Relaxed structures: V3Pt

The amount of Hf in V3Pt was varied, by putting it in place of one V atom in cells of 32, 16 and 8 atoms. In each cell the atoms and the lattice relaxed.

V3Pt (Pm-3n), relaxed in vdW-DF2 (VASP):
{"group": "Pm-3n", "cell": {"a": 4.906}, "sites": [["Pt", "2a", 0, 0, 0], ["V", "6c", 0, 0.5, 0.25]]}

V3Pt (Pm-3n), relaxed in rSCAN (VASP):
{"group": "Pm-3n", "cell": {"a": 4.785}, "sites": [["Pt", "2a", 0, 0, 0], ["V", "6c", 0, 0.5, 0.25]]}

Hf substituting for V in V3Pt (Pm-3n), 4.17% Hf, relaxed in r2SCAN (our DFT code):
{"group": "I-4m2", "cell": {"a": 9.616, "c": 9.641}, "sites": [["Hf", "2a", 0, 0, 0], ["Pt", "8i", 0, 0.2508, 0.3767], ["Pt", "8i", 0, 0.2541, 0.8742], ["V", "2b", 0, 0, 0.5], ["V", "2c", 0, 0.5, 0.25], ["V", "2d", 0, 0.5, 0.75], ["V", "4e", 0, 0, 0.266], ["V", "4f", 0, 0.5, 0.501], ["V", "16j", 0.1241, 0.2498, 0.6261], ["V", "16j", 0.1263, 0.2535, 0.127]]}

Hf substituting for V in V3Pt (Pm-3n), 4.17% Hf, relaxed in PBEsol (our DFT code):
{"group": "I-4m2", "cell": {"a": 9.558, "c": 9.58}, "sites": [["Hf", "2a", 0, 0, 0], ["Pt", "8i", 0, 0.2506, 0.377], ["Pt", "8i", 0, 0.2539, 0.8738], ["V", "2b", 0, 0, 0.5], ["V", "2c", 0, 0.5, 0.25], ["V", "2d", 0, 0.5, 0.75], ["V", "4e", 0, 0, 0.2648], ["V", "4f", 0, 0.5, 0.501], ["V", "16j", 0.1244, 0.2497, 0.626], ["V", "16j", 0.126, 0.2536, 0.1272]]}

Hf substituting for V in V3Pt (Pm-3n), 4.17% Hf, relaxed in vdW-DF2 (VASP):
{"group": "I-4m2", "cell": {"a": 9.859, "c": 9.9}, "sites": [["Hf", "2a", 0, 0, 0], ["Pt", "8i", 0, 0.2505, 0.3776], ["Pt", "8i", 0, 0.2536, 0.8747], ["V", "2b", 0, 0, 0.5], ["V", "2c", 0, 0.5, 0.25], ["V", "2d", 0, 0.5, 0.75], ["V", "4e", 0, 0, 0.2663], ["V", "4f", 0, 0.5, 0.501], ["V", "16j", 0.124, 0.2498, 0.6266], ["V", "16j", 0.1261, 0.254, 0.1277]]}

Hf substituting for V in V3Pt (Pm-3n), 4.17% Hf, relaxed in HSE06 (our DFT code):
{"group": "I-4m2", "cell": {"a": 9.578, "c": 9.61}, "sites": [["Hf", "2a", 0, 0, 0], ["Pt", "8i", 0, 0.2517, 0.3757], ["Pt", "8i", 0, 0.2546, 0.8744], ["V", "2b", 0, 0, 0.5], ["V", "2c", 0, 0.5, 0.25], ["V", "2d", 0, 0.5, 0.75], ["V", "4e", 0, 0, 0.2694], ["V", "4f", 0, 0.5, 0.5014], ["V", "16j", 0.1238, 0.2501, 0.6262], ["V", "16j", 0.1269, 0.2534, 0.1264]]}

Hf substituting for V in V3Pt (Pm-3n), 8.33% Hf, relaxed in r2SCAN (our DFT code):
{"group": "I-42m", "cell": {"a": 6.83, "c": 9.724}, "sites": [["Hf", "2a", 0, 0, 0], ["Pt", "8i", 0.2466, 0.2466, 0.3754], ["V", "2b", 0, 0, 0.5], ["V", "4e", 0, 0, 0.264], ["V", "16j", 0.1225, 0.3727, 0.6277]]}

Hf substituting for V in V3Pt (Pm-3n), 8.33% Hf, relaxed in PBEsol (our DFT code):
{"group": "I-42m", "cell": {"a": 6.79, "c": 9.656}, "sites": [["Hf", "2a", 0, 0, 0], ["Pt", "8i", 0.2467, 0.2467, 0.3754], ["V", "2b", 0, 0, 0.5], ["V", "4e", 0, 0, 0.2629], ["V", "16j", 0.1224, 0.3727, 0.6278]]}

Hf substituting for V in V3Pt (Pm-3n), 8.33% Hf, relaxed in vdW-DF2 (VASP):
{"group": "I-42m", "cell": {"a": 7.001, "c": 9.995}, "sites": [["Hf", "2a", 0, 0, 0], ["Pt", "8i", 0.2469, 0.2469, 0.3765], ["V", "2b", 0, 0, 0.5], ["V", "4e", 0, 0, 0.2646], ["V", "16j", 0.1226, 0.3723, 0.6287]]}

Hf substituting for V in V3Pt (Pm-3n), 8.33% Hf, relaxed in HSE06 (our DFT code):
{"group": "I-42m", "cell": {"a": 6.797, "c": 9.719}, "sites": [["Hf", "2a", 0, 0, 0], ["Pt", "8i", 0.2461, 0.2461, 0.3754], ["V", "2b", 0, 0, 0.5], ["V", "4e", 0, 0, 0.2673], ["V", "16j", 0.1225, 0.3717, 0.628]]}

Hf substituting for V in V3Pt (Pm-3n), 16.7% Hf, relaxed in r2SCAN (our DFT code):
{"group": "P-4m2", "cell": {"a": 4.869, "c": 4.946}, "sites": [["Hf", "1a", 0, 0, 0], ["Pt", "2g", 0, 0.5, 0.2544], ["V", "1d", 0, 0, 0.5], ["V", "4k", 0.2517, 0.5, 0.7414]]}

Hf substituting for V in V3Pt (Pm-3n), 16.7% Hf, relaxed in PBEsol (our DFT code):
{"group": "P-4m2", "cell": {"a": 4.84, "c": 4.913}, "sites": [["Hf", "1a", 0, 0, 0], ["Pt", "2g", 0, 0.5, 0.2538], ["V", "1d", 0, 0, 0.5], ["V", "4k", 0.2514, 0.5, 0.741]]}

Hf substituting for V in V3Pt (Pm-3n), 16.7% Hf, relaxed in vdW-DF2 (VASP):
{"group": "P-4m2", "cell": {"a": 4.987, "c": 5.098}, "sites": [["Hf", "1a", 0, 0, 0], ["Pt", "2g", 0, 0.5, 0.2516], ["V", "1d", 0, 0, 0.5], ["V", "4k", 0.2506, 0.5, 0.7381]]}

Hf substituting for V in V3Pt (Pm-3n), 16.7% Hf, relaxed in LDA (GPAW):
{"group": "P-4m2", "cell": {"a": 4.801, "c": 4.871}, "sites": [["Hf", "1a", 0, 0, 0], ["Pt", "2g", 0, 0.5, 0.2534], ["V", "1d", 0, 0, 0.5], ["V", "4k", 0.2516, 0.5, 0.7406]]}

Hf substituting for V in V3Pt (Pm-3n), 16.7% Hf, relaxed in rSCAN (VASP):
{"group": "P-4m2", "cell": {"a": 4.865, "c": 4.947}, "sites": [["Hf", "1a", 0, 0, 0], ["Pt", "2g", 0, 0.5, 0.2533], ["V", "1d", 0, 0, 0.5], ["V", "4k", 0.2509, 0.5, 0.741]]}

Hf substituting for V in V3Pt (Pm-3n), 16.7% Hf, relaxed in HSE06 (our DFT code):
{"group": "P-4m2", "cell": {"a": 4.854, "c": 4.935}, "sites": [["Hf", "1a", 0, 0, 0], ["Pt", "2g", 0, 0.5, 0.2584], ["V", "1d", 0, 0, 0.5], ["V", "4k", 0.2553, 0.5, 0.7436]]}
